Relaxed structures: Hf2NbSnS8

In Hf2NbSnS8, one S atom in 16 (next to 1 Hf and 2 Sn) was replaced by N, P or As. All runs used one cell of 24 atoms, in which the atoms and the lattice relaxed.

N substituting for S (next to 1 Hf and 2 Sn) in Hf2NbSnS8 (P2/m), 1 in 16, relaxed in r2SCAN+D3(BJ):
24
Lattice="-5.8645 3.5406 -0.0238 5.8645 3.5406 0.0238 -0.0526 -3.5406 -12.4576" pbc="T T T"
S -1.563 -1.77 -11.486
S -1.539 1.77 -11.52
S -4.547 0.013 -10.461
S 1.317 -0.013 -10.438
Hf -0.181 1.77 -9.4
Hf -0.161 -1.77 -9.335
S -1.602 0.014 -8.321
S -1.602 3.527 -8.321
S 1.407 1.77 -7.388
S -4.534 1.77 -7.297
Sn -0.07 0.085 -6.172
Sn -0.07 3.456 -6.172
N -0.862 1.77 -5.162
S 4.407 1.77 -5.074
S 1.558 -0.015 -4.056
S 1.558 3.556 -4.056
Hf -0.087 1.77 -3.328
Hf 0.153 5.311 -3.064
S -1.425 3.549 -2.031
S 4.439 3.532 -2.007
S 1.43 1.77 -0.975
S 1.454 5.311 -0.909
Nb -0.029 0.06 -0.031
Nb -0.029 3.48 -0.031

N substituting for S (next to 1 Hf and 2 Sn) in Hf2NbSnS8 (P2/m), 1 in 16, relaxed in rVV10:
24
Lattice="-5.8334 3.5885 -0.0398 5.8334 3.5885 0.0398 -0.0856 -3.5885 -12.6525" pbc="T T T"
S -1.609 -1.794 -11.684
S -1.591 1.794 -11.715
S -4.53 0.01 -10.646
S 1.304 -0.01 -10.606
Hf -0.228 1.794 -9.561
Hf -0.201 -1.794 -9.501
S -1.659 0.011 -8.485
S -1.659 3.577 -8.485
S -4.508 1.794 -7.461
S 1.389 1.794 -7.527
Sn -0.101 0.083 -6.268
Sn -0.101 3.506 -6.268
N -0.891 1.794 -5.212
S 4.336 1.794 -5.103
S 1.58 -0.017 -4.096
S 1.58 3.606 -4.096
Hf -0.08 1.794 -3.363
Hf 0.171 5.383 -3.096
S -1.434 3.597 -2.054
S 4.399 3.581 -2.014
S 1.452 1.794 -0.973
S 1.48 5.383 -0.91
Nb -0.021 0.055 -0.028
Nb -0.021 3.533 -0.028

P substituting for S (next to 1 Hf and 2 Sn) in Hf2NbSnS8 (P2/m), 1 in 16, relaxed in r2SCAN+D3(BJ):
24
Lattice="-5.8844 3.5714 -0.0214 5.8844 3.5714 0.0214 -0.047 -3.5714 -12.599" pbc="T T T"
S -1.504 -1.786 -11.67
S -1.492 1.786 -11.672
S -4.537 0.023 -10.582
S 1.348 -0.023 -10.56
Hf -0.19 -1.786 -9.52
Hf -0.115 1.786 -9.494
S -1.598 0.012 -8.529
S -1.598 3.559 -8.529
S 1.393 1.786 -7.479
S -4.62 1.786 -7.366
Sn -0.127 0.05 -6.289
Sn -0.127 3.522 -6.289
P -1.533 1.786 -5.143
S 4.433 1.786 -5.052
S 1.583 -0.026 -4.102
S 1.583 3.597 -4.102
Hf 0.207 1.786 -3.129
Hf 0.147 5.357 -3.13
S -1.35 3.556 -2.03
S 4.534 3.587 -2.009
S 1.502 1.786 -0.926
S 1.505 5.357 -0.933
Nb -5.865 3.56 -0.049
Nb 0.019 3.583 -0.028

P substituting for S (next to 1 Hf and 2 Sn) in Hf2NbSnS8 (P2/m), 1 in 16, relaxed in rVV10:
24
Lattice="-5.8517 3.6189 -0.0339 5.8517 3.6189 0.0339 -0.0727 -3.6189 -12.8199" pbc="T T T"
S -1.548 -1.809 -11.884
S -1.535 1.809 -11.884
S -4.512 0.027 -10.79
S 1.34 -0.027 -10.757
Hf -0.224 -1.809 -9.717
Hf -0.123 1.809 -9.669
S -1.646 0.016 -8.714
S -1.646 3.603 -8.714
S 1.4 1.809 -7.65
S -4.593 1.809 -7.536
Sn -0.171 0.049 -6.428
Sn -0.171 3.569 -6.428
P -1.56 1.809 -5.183
S 4.365 1.809 -5.084
S 1.604 -0.029 -4.139
S 1.604 3.648 -4.139
Hf 0.147 5.428 -3.178
Hf 0.256 1.809 -3.141
S -1.361 3.594 -2.052
S 4.491 3.644 -2.019
S 1.526 1.809 -0.917
S 1.525 5.428 -0.935
Nb 0.016 3.645 -0.03
Nb 0.016 7.212 -0.03

As substituting for S (next to 1 Hf and 2 Sn) in Hf2NbSnS8 (P2/m), 1 in 16, relaxed in r2SCAN+D3(BJ):
24
Lattice="-5.9031 3.576 -0.0168 5.9031 3.576 0.0168 -0.0366 -3.576 -12.652" pbc="T T T"
S -1.483 -1.788 -11.728
S -1.476 1.788 -11.724
S -4.541 0.026 -10.622
S 1.362 -0.026 -10.606
Hf -0.192 -1.788 -9.582
Hf -0.093 1.788 -9.538
S -1.589 0.014 -8.588
S -1.589 3.562 -8.588
S 1.402 1.788 -7.524
S -4.643 1.788 -7.398
Sn -0.124 0.041 -6.337
Sn -0.124 3.535 -6.337
As -1.639 1.788 -5.141
S 4.45 1.788 -5.054
S 1.574 -0.024 -4.121
S 1.574 3.6 -4.121
Hf 0.258 1.788 -3.082
Hf 0.133 5.364 -3.146
S -1.336 3.555 -2.026
S 4.567 3.597 -2.009
S 1.522 1.788 -0.912
S 1.517 5.364 -0.942
Nb 0.033 3.606 -0.023
Nb 0.033 7.122 -0.023

As substituting for S (next to 1 Hf and 2 Sn) in Hf2NbSnS8 (P2/m), 1 in 16, relaxed in rVV10:
24
Lattice="-5.8583 3.6227 -0.0306 5.8583 3.6227 0.0306 -0.0653 -3.6227 -12.8948" pbc="T T T"
S -1.523 -1.811 -11.962
S -1.516 1.811 -11.957
S -4.501 0.03 -10.854
S 1.357 -0.03 -10.823
Hf -0.225 -1.811 -9.797
Hf -0.1 1.811 -9.732
S -1.634 0.019 -8.793
S -1.634 3.604 -8.793
S 1.413 1.811 -7.714
S -4.601 1.811 -7.588
Sn -0.162 0.041 -6.492
Sn -0.162 3.581 -6.492
As -1.692 1.811 -5.181
S 4.363 1.811 -5.09
S 1.582 -0.028 -4.165
S 1.582 3.65 -4.165
Hf 0.113 5.434 -3.2
Hf 0.296 1.811 -3.089
S -1.349 3.591 -2.043
S 4.51 3.654 -2.012
S 1.538 5.434 -0.951
S 1.551 1.811 -0.905
Nb 0.038 3.668 -0.022
Nb 0.038 7.2 -0.022
